Crystal record: LuNiGa (Pnma)

The starting structure is Materials Project mp-1102758.

Method
VASP relaxed the atoms and the lattice in PBE, with PBE PAW potentials (Ni_pv, Ga_d, Lu_3), a 520 eV cutoff, Gaussian smearing of 0.1 eV and 4×6×4 k-points along the computed cell's own vectors. The spins are collinear and spin–orbit coupling is left out, so no moment has an orbital part. An atom's moment is the part within a sphere round it, so the atoms' moments needn't add up to the cell's.

Computing times, on virtual CPUs of a shared Intel Xeon server
Method | k-points | Work | Runs | Total CPU time
PBE (VASP) | 4×6×4 | 1 cell of 12 atoms, relaxed | 8 | 18 h
A total includes any relaxation, mostly from another method's geometry, and further runs for band edges, spin states, other properties or references, whose cells and meshes can differ.

The PBE formation energy is against the pure elements, each relaxed by the same method, and has no fitted corrections. In a test on known compounds, such values lay typically 0.05 eV per atom from measured enthalpies, and over 0.18 in one case of ten. It doesn't show whether the crystal is stable against other compounds.

Structure
The crystal is orthorhombic (Pnma). Its 12-atom cell in POSCAR format:
LuNiGa
1.0
6.6737 0 0
0 4.2215 0
0 0 7.2978
Ni Ga Lu
4 4 4
Direct
0.783 0.25 0.4004
0.283 0.25 0.0996
0.217 0.75 0.5996
0.717 0.75 0.9004
0.1738 0.25 0.4254
0.6738 0.25 0.0746
0.8262 0.75 0.5746
0.3262 0.75 0.9254
0.017 0.25 0.8055
0.517 0.25 0.6945
0.983 0.75 0.1945
0.483 0.75 0.3055

Spin moments in μB, in the same order of atoms:
PBE: 0.00 0.00 0.00 0.00 0.00 0.00 0.00 0.00 0.00 0.00 0.00 0.00

Results
Property | Method and value
Net spin moment of the 12-atom cell | PBE gives 0.00 μB
Formation energy | PBE gives −0.664 eV/atom
Volume | PBE gives 17.13 Å³ per atom

In PBE the state given has no atom with a moment of 0.1 μB or more, and no gap or one of under 0.1 eV. Its spins started with sizes of 1.5 μB on Ni. The crystal was first relaxed from a start with parallel spins, and two other patterns of signs were then tried at that geometry. Both ended with much the same moments as the first. An order that wasn't tried may lie lower. The relaxation kept the symmetry of the atoms and their starting spins. Any distortions of under 0.02 Å were then averaged out.